Computed properties of In3Ga2P4As (Imm2)

The starting structure is that of InP (F-43m), with 2/5 of the In replaced by Ga and 1/5 of the P replaced by As in one ordered arrangement.

How was it computed?
Structure relaxed by PBEsol in the program VASP. Also run on that structure: r2SCAN (VASP). Relaxed separately: the machine-learned potential PET-OMAD-S+D3(BJ).

Computing times, on virtual CPUs of a shared server
Method | k-points | One run
PBEsol (VASP) | 6×6×6 | 4.6 min on 1 CPU
r2SCAN (VASP) | 6×6×6 | 6.2 min on 4 CPUs
PET-OMAD-S+D3(BJ) | n/a | under 1 s on 1 CPU
One run is the wall time to compute the 10-atom cell from scratch, at fixed geometry with those k-points, plus any analysis of its bands, orbitals and charges, which differs between methods.

The formation energy's elemental references include orthorhombic P.

Where are the atoms?
The crystal is orthorhombic (Imm2). Its primitive cell in POSCAR format:
In3Ga2P4As
1.0
0 -4.0601 0
-4.0494 0 0
2.0247 -2.0301 -14.4174
P Ga As In
4 2 1 3
Direct
0.8489 0.6511 0.3022
0.6479 0.8521 0.7042
0.0429 0.4571 0.9141
0.4542 0.0458 0.0917
0.9985 0.0015 0.0031
0.8043 0.1957 0.3914
0.2564 0.2436 0.4872
0.4015 0.5985 0.1971
0.2 0.8 0.5999
0.5955 0.4045 0.8091

What does the calculation predict?
Property | Method and value
Band gap (eV) | PBEsol gives 0.52, r2SCAN gives 1.02
Formation energy (eV/atom) | PBEsol gives −0.248, PET-OMAD-S+D3(BJ) gives −0.208
Volume per atom (Å³) | PBEsol gives 23.70, PET-OMAD-S+D3(BJ) gives 23.05
Bulk modulus (GPa) | PBEsol gives 70, PET-OMAD-S+D3(BJ) gives 72

In PBEsol the gap is direct; the valence edge is mainly P p and As p; the conduction edge is mainly P s, Ga s and In s.

What is known of its stability?
At 0 K, PBEsol finds no imaginary vibration at the zone centre.